TiTaGe2 (Pmmm)

This crystal was built from TiTaAl2 (Pmmm; itself made from TiAl by substitution) by replacing Al by Ge.

Our DFT code relaxed the cell in PBEsol, with our DFT code's soft PAW datasets, plane waves to 420 eV, Gaussian smearing of 0.1 eV. A copy was also relaxed with the machine-learned potential PET-OMat-S.

Computing times, on virtual CPUs of a shared Intel Xeon (Granite Rapids) server
Method | k-points | One run
PBEsol (our DFT code) | 14×10×7 | 69 s on 1 CPU
r2SCAN (our DFT code) | 14×10×7 | 61 s on 1 CPU
PET-OMat-S | n/a | under 1 s on 1 CPU
One run is the wall time to compute the 4-atom cell from scratch, at fixed geometry with those k-points, plus any analysis of its bands, orbitals and charges, which differs between methods.

The cell's proportions changed by 45% as it relaxed. A machine-learned potential finds that this structure, once disturbed, distorts and gains at least 94 meV per atom. The relaxed crystal lies within 0.1 Å of the higher symmetry P4/mmm. In a test of crystals so near a higher symmetry, about one in twenty had stopped over 1 meV per atom short of its minimum. The plasma energy is the unscreened one, from the bands' slopes on the Fermi surface, which was sampled on a fine grid of its own, and not on the k-mesh. It is not the plasmon's energy, which is shifted by transitions between bands. Among metals that have been measured, Drude fits to optical data mostly come within 10% of such values for simple and noble metals. They are up to about 40% lower for transition metals and their compounds, and lower still for strongly correlated ones. The mean over directions is a root mean square. Spin-orbit coupling can matter with Ta: in tests on metals with 5d elements, it lowered the plasma energy by 5% typically and 17% at most. The product ρλ of resistivity and mean free path follows from the Fermi surface alone, which was sampled on a fine grid of its own, and not on the k-mesh. It assumes one mean free path λ for all electrons, and gives neither ρ nor λ by itself. The smaller it is, the less resistivity a thin film's or wire's surfaces add. As a guide to real films it is rough: among metals that have been measured, fits to resistivity against thickness match it for some, and are larger for most, at times tenfold. The mean over directions is a harmonic one. Spin-orbit coupling can matter with Ta: in tests on W and Pt, it raised ρλ by 10 to 25%.

The crystal is orthorhombic, Pmmm (No. 47), with a = 3.350 Å, b = 3.371 Å, c = 5.614 Å. Its sites are Ge 2q (0, 0, 0.247); Ti 1f (1/2, 1/2, 0); Ta 1h (1/2, 1/2, 1/2).

Property | PBEsol | PET-OMat-S
Formation energy (eV/atom) | −0.264 | −0.189
Volume per atom (Å³) | 15.85 | 16.47
Drude plasma energy (mean over directions), in eV | 5.55 | n/a
Resistivity times mean free path, ρλ (mean over directions), in 10⁻¹⁶ Ω m² | 9.28 | n/a

It has no band gap in PBEsol, and the states at the Fermi level are mainly Ti d and Ta d.

At 0 K, PBEsol finds it unstable against strain, though PBEsol in the program Quantum ESPRESSO finds no imaginary vibration at the zone centre.